Relaxed structures: Al3Mo2Cu

Biaxial strain was applied to Al3Mo2Cu in the (001) plane. Positive strain is tensile. The atoms and the rest of the lattice relaxed, so that the only stress is the imposed one.

Al3Mo2Cu (P4/mmm), relaxed in PBEsol+SOC (our DFT code):
{"group": "P4/mmm", "cell": {"a": 3.267, "c": 8.222}, "sites": [["Al", "1a", 0, 0, 0], ["Al", "2g", 0, 0, 0.3313], ["Cu", "1d", 0.5, 0.5, 0.5], ["Mo", "2h", 0.5, 0.5, 0.1532]]}

Al3Mo2Cu (P4/mmm), relaxed in r2SCAN+D3(BJ)-ATM (our DFT code):
{"group": "P4/mmm", "cell": {"a": 3.269, "c": 8.221}, "sites": [["Al", "1a", 0, 0, 0], ["Al", "2g", 0, 0, 0.3307], ["Cu", "1d", 0.5, 0.5, 0.5], ["Mo", "2h", 0.5, 0.5, 0.1528]]}

Al3Mo2Cu (P4/mmm), -2% biaxial strain in the (001) plane, relaxed in r2SCAN (our DFT code):
{"group": "P4/mmm", "cell": {"a": 3.216, "c": 8.368}, "sites": [["Al", "1a", 0, 0, 0], ["Al", "2g", 0, 0, 0.3308], ["Cu", "1d", 0.5, 0.5, 0.5], ["Mo", "2h", 0.5, 0.5, 0.1527]]}

Al3Mo2Cu (P4/mmm), -2% biaxial strain in the (001) plane, relaxed in PBEsol (VASP):
{"group": "P4/mmm", "cell": {"a": 3.204, "c": 8.373}, "sites": [["Al", "1a", 0, 0, 0], ["Al", "2g", 0, 0, 0.3315], ["Cu", "1d", 0.5, 0.5, 0.5], ["Mo", "2h", 0.5, 0.5, 0.1542]]}

Al3Mo2Cu (P4/mmm), -2% biaxial strain in the (001) plane, relaxed in r2SCAN+D3(BJ)-ATM (our DFT code):
{"group": "P4/mmm", "cell": {"a": 3.203, "c": 8.349}, "sites": [["Al", "1a", 0, 0, 0], ["Al", "2g", 0, 0, 0.3313], ["Cu", "1d", 0.5, 0.5, 0.5], ["Mo", "2h", 0.5, 0.5, 0.1533]]}

Al3Mo2Cu (P4/mmm), -2% biaxial strain in the (001) plane, relaxed in HSE06 (our DFT code):
{"group": "P4/mmm", "cell": {"a": 3.227, "c": 8.339}, "sites": [["Al", "1a", 0, 0, 0], ["Al", "2g", 0, 0, 0.3258], ["Cu", "1d", 0.5, 0.5, 0.5], ["Mo", "2h", 0.5, 0.5, 0.1491]]}

Al3Mo2Cu (P4/mmm), -1% biaxial strain in the (001) plane, relaxed in r2SCAN (our DFT code):
{"group": "P4/mmm", "cell": {"a": 3.249, "c": 8.301}, "sites": [["Al", "1a", 0, 0, 0], ["Al", "2g", 0, 0, 0.3306], ["Cu", "1d", 0.5, 0.5, 0.5], ["Mo", "2h", 0.5, 0.5, 0.1525]]}

Al3Mo2Cu (P4/mmm), -1% biaxial strain in the (001) plane, relaxed in PBEsol (VASP):
{"group": "P4/mmm", "cell": {"a": 3.237, "c": 8.292}, "sites": [["Al", "1a", 0, 0, 0], ["Al", "2g", 0, 0, 0.3314], ["Cu", "1d", 0.5, 0.5, 0.5], ["Mo", "2h", 0.5, 0.5, 0.1534]]}

Al3Mo2Cu (P4/mmm), -1% biaxial strain in the (001) plane, relaxed in r2SCAN+D3(BJ)-ATM (our DFT code):
{"group": "P4/mmm", "cell": {"a": 3.236, "c": 8.28}, "sites": [["Al", "1a", 0, 0, 0], ["Al", "2g", 0, 0, 0.331], ["Cu", "1d", 0.5, 0.5, 0.5], ["Mo", "2h", 0.5, 0.5, 0.1529]]}

Al3Mo2Cu (P4/mmm), -1% biaxial strain in the (001) plane, relaxed in HSE06 (our DFT code):
{"group": "P4/mmm", "cell": {"a": 3.26, "c": 8.287}, "sites": [["Al", "1a", 0, 0, 0], ["Al", "2g", 0, 0, 0.3255], ["Cu", "1d", 0.5, 0.5, 0.5], ["Mo", "2h", 0.5, 0.5, 0.1492]]}

Al3Mo2Cu (P4/mmm), +1% biaxial strain in the (001) plane, relaxed in r2SCAN (our DFT code):
{"group": "P4/mmm", "cell": {"a": 3.315, "c": 8.189}, "sites": [["Al", "1a", 0, 0, 0], ["Al", "2g", 0, 0, 0.3302], ["Cu", "1d", 0.5, 0.5, 0.5], ["Mo", "2h", 0.5, 0.5, 0.1525]]}

Al3Mo2Cu (P4/mmm), +1% biaxial strain in the (001) plane, relaxed in PBEsol (VASP):
{"group": "P4/mmm", "cell": {"a": 3.302, "c": 8.17}, "sites": [["Al", "1a", 0, 0, 0], ["Al", "2g", 0, 0, 0.3312], ["Cu", "1d", 0.5, 0.5, 0.5], ["Mo", "2h", 0.5, 0.5, 0.1531]]}

Al3Mo2Cu (P4/mmm), +1% biaxial strain in the (001) plane, relaxed in r2SCAN+D3(BJ)-ATM (our DFT code):
{"group": "P4/mmm", "cell": {"a": 3.301, "c": 8.168}, "sites": [["Al", "1a", 0, 0, 0], ["Al", "2g", 0, 0, 0.3305], ["Cu", "1d", 0.5, 0.5, 0.5], ["Mo", "2h", 0.5, 0.5, 0.1529]]}

Al3Mo2Cu (P4/mmm), +1% biaxial strain in the (001) plane, relaxed in HSE06 (our DFT code):
{"group": "P4/mmm", "cell": {"a": 3.325, "c": 8.191}, "sites": [["Al", "1a", 0, 0, 0], ["Al", "2g", 0, 0, 0.3261], ["Cu", "1d", 0.5, 0.5, 0.5], ["Mo", "2h", 0.5, 0.5, 0.1496]]}

Al3Mo2Cu (P4/mmm), +2% biaxial strain in the (001) plane, relaxed in r2SCAN (our DFT code):
{"group": "P4/mmm", "cell": {"a": 3.347, "c": 8.14}, "sites": [["Al", "1a", 0, 0, 0], ["Al", "2g", 0, 0, 0.3302], ["Cu", "1d", 0.5, 0.5, 0.5], ["Mo", "2h", 0.5, 0.5, 0.1526]]}

Al3Mo2Cu (P4/mmm), +2% biaxial strain in the (001) plane, relaxed in PBEsol (VASP):
{"group": "P4/mmm", "cell": {"a": 3.335, "c": 8.117}, "sites": [["Al", "1a", 0, 0, 0], ["Al", "2g", 0, 0, 0.3312], ["Cu", "1d", 0.5, 0.5, 0.5], ["Mo", "2h", 0.5, 0.5, 0.1532]]}

Al3Mo2Cu (P4/mmm), +2% biaxial strain in the (001) plane, relaxed in PBEsol+SOC (our DFT code):
{"group": "P4/mmm", "cell": {"a": 3.333, "c": 8.113}, "sites": [["Al", "1a", 0, 0, 0], ["Al", "2g", 0, 0, 0.3311], ["Cu", "1d", 0.5, 0.5, 0.5], ["Mo", "2h", 0.5, 0.5, 0.1532]]}

Al3Mo2Cu (P4/mmm), +2% biaxial strain in the (001) plane, relaxed in r2SCAN+D3(BJ)-ATM (our DFT code):
{"group": "P4/mmm", "cell": {"a": 3.334, "c": 8.118}, "sites": [["Al", "1a", 0, 0, 0], ["Al", "2g", 0, 0, 0.3305], ["Cu", "1d", 0.5, 0.5, 0.5], ["Mo", "2h", 0.5, 0.5, 0.153]]}

Al3Mo2Cu (P4/mmm), +2% biaxial strain in the (001) plane, relaxed in HSE06 (our DFT code):
{"group": "P4/mmm", "cell": {"a": 3.358, "c": 8.143}, "sites": [["Al", "1a", 0, 0, 0], ["Al", "2g", 0, 0, 0.3267], ["Cu", "1d", 0.5, 0.5, 0.5], ["Mo", "2h", 0.5, 0.5, 0.1498]]}

Al3Mo2Cu (P4/mmm), +2% biaxial strain in the (001) plane, other dimensions held, relaxed in r2SCAN (our DFT code):
{"group": "P4/mmm", "cell": {"a": 3.347, "c": 8.242}, "sites": [["Al", "1a", 0, 0, 0], ["Al", "2g", 0, 0, 0.3293], ["Cu", "1d", 0.5, 0.5, 0.5], ["Mo", "2h", 0.5, 0.5, 0.1515]]}

Al3Mo2Cu (P4/mmm), +2% biaxial strain in the (001) plane, other dimensions held, relaxed in PBEsol (VASP):
{"group": "P4/mmm", "cell": {"a": 3.335, "c": 8.228}, "sites": [["Al", "1a", 0, 0, 0], ["Al", "2g", 0, 0, 0.3303], ["Cu", "1d", 0.5, 0.5, 0.5], ["Mo", "2h", 0.5, 0.5, 0.152]]}

Al3Mo2Cu (P4/mmm), +2% biaxial strain in the (001) plane, other dimensions held, relaxed in r2SCAN+D3(BJ)-ATM (our DFT code):
{"group": "P4/mmm", "cell": {"a": 3.334, "c": 8.221}, "sites": [["Al", "1a", 0, 0, 0], ["Al", "2g", 0, 0, 0.3296], ["Cu", "1d", 0.5, 0.5, 0.5], ["Mo", "2h", 0.5, 0.5, 0.1519]]}

Al3Mo2Cu (P4/mmm), +2% biaxial strain in the (001) plane, other dimensions held, relaxed in HSE06 (our DFT code):
{"group": "P4/mmm", "cell": {"a": 3.358, "c": 8.238}, "sites": [["Al", "1a", 0, 0, 0], ["Al", "2g", 0, 0, 0.3252], ["Cu", "1d", 0.5, 0.5, 0.5], ["Mo", "2h", 0.5, 0.5, 0.1487]]}
